Relaxed structures: MgZr2Ti

One point defect at a time was put into MgZr2Ti: Zr-on-Ti antisite; Ti interstitial; H interstitial. The perfect cell has 36 atoms. Its lattice was held, and the atoms relaxed.

MgZr2Ti (P4/mmm), relaxed in PBEsol:
{"group": "P4/mmm", "cell": {"a": 3.012, "c": 9.216}, "sites": [["Mg", "1a", 0, 0, 0], ["Ti", "1b", 0, 0, 0.5], ["Zr", "2h", 0.5, 0.5, 0.2753]]}

A neutral Zr-on-Ti antisite in MgZr2Ti (P4/mmm), 36-atom cell, relaxed in r2SCAN:
{"group": "P4/mmm", "cell": {"a": 9.115, "c": 9.376}, "sites": [["Mg", "1a", 0, 0, 0], ["Mg", "4j", 0.3343, 0.3343, 0], ["Mg", "4l", 0, 0.3346, 0], ["Ti", "4k", 0.3312, 0.3312, 0.5], ["Ti", "4m", 0, 0.337, 0.5], ["Zr", "1b", 0, 0, 0.5], ["Zr", "2h", 0.5, 0.5, 0.2793], ["Zr", "8r", 0.1694, 0.1694, 0.2699], ["Zr", "8t", 0.1678, 0.5, 0.2759]]}

A neutral Zr-on-Ti antisite in MgZr2Ti (P4/mmm), 36-atom cell, relaxed in PBEsol:
{"group": "P4/mmm", "cell": {"a": 9.036, "c": 9.216}, "sites": [["Mg", "1a", 0, 0, 0], ["Mg", "4j", 0.3344, 0.3344, 0], ["Mg", "4l", 0, 0.3346, 0], ["Ti", "4k", 0.3311, 0.3311, 0.5], ["Ti", "4m", 0, 0.3367, 0.5], ["Zr", "1b", 0, 0, 0.5], ["Zr", "2h", 0.5, 0.5, 0.279], ["Zr", "8r", 0.1694, 0.1694, 0.2693], ["Zr", "8t", 0.1678, 0.5, 0.2754]]}

A neutral Ti interstitial in MgZr2Ti (P4/mmm), 36-atom cell, relaxed in r2SCAN:
{"group": "P4/mmm", "cell": {"a": 9.115, "c": 9.376}, "sites": [["Mg", "1c", 0.5, 0.5, 0], ["Mg", "4j", 0.1736, 0.1736, 0], ["Mg", "4n", 0.1636, 0.5, 0], ["Ti", "1b", 0, 0, 0.5], ["Ti", "1d", 0.5, 0.5, 0.5], ["Ti", "4k", 0.1919, 0.1919, 0.5], ["Ti", "4o", 0.1785, 0.5, 0.5], ["Zr", "2g", 0, 0, 0.2196], ["Zr", "8r", 0.3355, 0.3355, 0.2669], ["Zr", "8s", 0, 0.329, 0.2846]]}

A neutral Ti interstitial in MgZr2Ti (P4/mmm), 36-atom cell, relaxed in PBEsol:
{"group": "P4/mmm", "cell": {"a": 9.036, "c": 9.216}, "sites": [["Mg", "1c", 0.5, 0.5, 0], ["Mg", "4j", 0.1735, 0.1735, 0], ["Mg", "4n", 0.1629, 0.5, 0], ["Ti", "1b", 0, 0, 0.5], ["Ti", "1d", 0.5, 0.5, 0.5], ["Ti", "4k", 0.1919, 0.1919, 0.5], ["Ti", "4o", 0.1797, 0.5, 0.5], ["Zr", "2g", 0, 0, 0.2208], ["Zr", "8r", 0.3357, 0.3357, 0.265], ["Zr", "8s", 0, 0.3296, 0.2843]]}

A neutral H interstitial in MgZr2Ti (P4/mmm), 36-atom cell, relaxed in r2SCAN:
{"group": "P4mm", "cell": {"a": 9.115, "c": 9.376}, "sites": [["H", "1a", 0, 0, 0.3022], ["Mg", "1a", 0, 0, 0.0004], ["Mg", "4d", 0.3333, 0.3333, 0.0057], ["Mg", "4e", 0, 0.3332, 0.0058], ["Ti", "1a", 0, 0, 0.5084], ["Ti", "4d", 0.334, 0.334, 0.5052], ["Ti", "4e", 0, 0.3355, 0.5064], ["Zr", "1b", 0.5, 0.5, 0.2819], ["Zr", "1b", 0.5, 0.5, 0.7289], ["Zr", "4d", 0.1667, 0.1667, 0.7294], ["Zr", "4d", 0.1679, 0.1679, 0.2806], ["Zr", "4f", 0.167, 0.5, 0.7297], ["Zr", "4f", 0.1673, 0.5, 0.2818]]}

A neutral H interstitial in MgZr2Ti (P4/mmm), 36-atom cell, relaxed in PBEsol:
{"group": "P4mm", "cell": {"a": 9.036, "c": 9.216}, "sites": [["H", "1a", 0, 0, 0.2977], ["Mg", "1a", 0, 0, 0.0009], ["Mg", "4d", 0.3333, 0.3333, 0.0058], ["Mg", "4e", 0, 0.3332, 0.0059], ["Ti", "1a", 0, 0, 0.5084], ["Ti", "4d", 0.3337, 0.3337, 0.5055], ["Ti", "4e", 0, 0.3353, 0.5064], ["Zr", "1b", 0.5, 0.5, 0.2812], ["Zr", "1b", 0.5, 0.5, 0.73], ["Zr", "4d", 0.1668, 0.1668, 0.7299], ["Zr", "4d", 0.168, 0.168, 0.2802], ["Zr", "4f", 0.1668, 0.5, 0.7303], ["Zr", "4f", 0.1671, 0.5, 0.2814]]}
